Relaxed structures: Ir2ZnB2

Films of Ir2ZnB2 with (101) faces were cut to different thicknesses. Each has the bulk's composition, and bare surfaces. The in-plane lattice was held at the bulk's, and all atoms relaxed.

Ir2ZnB2 (I4/mmm), relaxed in PBE (VASP):
{"group": "I4/mmm", "cell": {"a": 2.989, "c": 12.725}, "sites": [["B", "4d", 0, 0.5, 0.25], ["Ir", "4e", 0, 0, 0.3721], ["Zn", "2a", 0, 0, 0]]}

The (101) surface of Ir2ZnB2 (I4/mmm), 5.8 Å film, relaxed in PBE (VASP):
10
Lattice="6.7042 0 0 -0.6662 2.9136 0 0 0 18.0751" pbc="T T F"
Ir 5.04 1.152 6.468
B 3.416 2.314 6.945
Zn 0.614 0.14 7.468
B 4.035 0.923 8.298
Ir 2.209 2.038 8.564
Ir 5.828 1.333 9.511
B 4.002 2.448 9.777
Zn 1.384 0.317 10.607
B 4.62 1.056 11.13
Ir 2.997 2.218 11.607

The (101) surface of Ir2ZnB2 (I4/mmm), 8.7 Å film, relaxed in PBE (VASP):
15
Lattice="6.7042 0 0 -0.6662 2.9136 0 0 0 20.9848" pbc="T T F"
Ir 4.994 1.142 6.501
B 3.358 2.301 6.951
Zn 0.641 0.147 7.4
B 3.966 0.907 8.318
Ir 2.144 2.023 8.599
Ir 5.789 1.324 9.381
B 3.987 2.445 9.773
Zn 1.333 0.305 10.492
B 4.716 1.078 11.212
Ir 2.914 2.199 11.603
Ir -0.145 1.5 12.386
B 4.737 2.616 12.667
Zn 2.024 0.463 13.585
B 5.345 1.222 14.034
Ir 3.709 2.381 14.483

The (101) surface of Ir2ZnB2 (I4/mmm), 11.6 Å film, relaxed in PBE (VASP):
20
Lattice="6.7042 0 0 -0.6662 2.9136 0 0 0 23.8944" pbc="T T F"
Ir 5.003 1.144 6.523
B 3.353 2.3 6.941
Zn 0.649 0.148 7.399
B 3.963 0.906 8.321
Ir 2.14 2.022 8.594
Ir 5.784 1.323 9.389
B 3.98 2.443 9.769
Zn 1.331 0.304 10.463
B 4.675 1.069 11.21
Ir 2.872 2.19 11.598
Ir -0.207 1.486 12.296
B 4.694 2.606 12.684
Zn 2 0.457 13.431
B 5.389 1.232 14.125
Ir 3.585 2.353 14.505
Ir 0.525 1.653 15.3
B 5.406 2.769 15.573
Zn 2.683 0.613 16.495
B 6.017 1.376 16.954
Ir 4.366 2.531 17.372
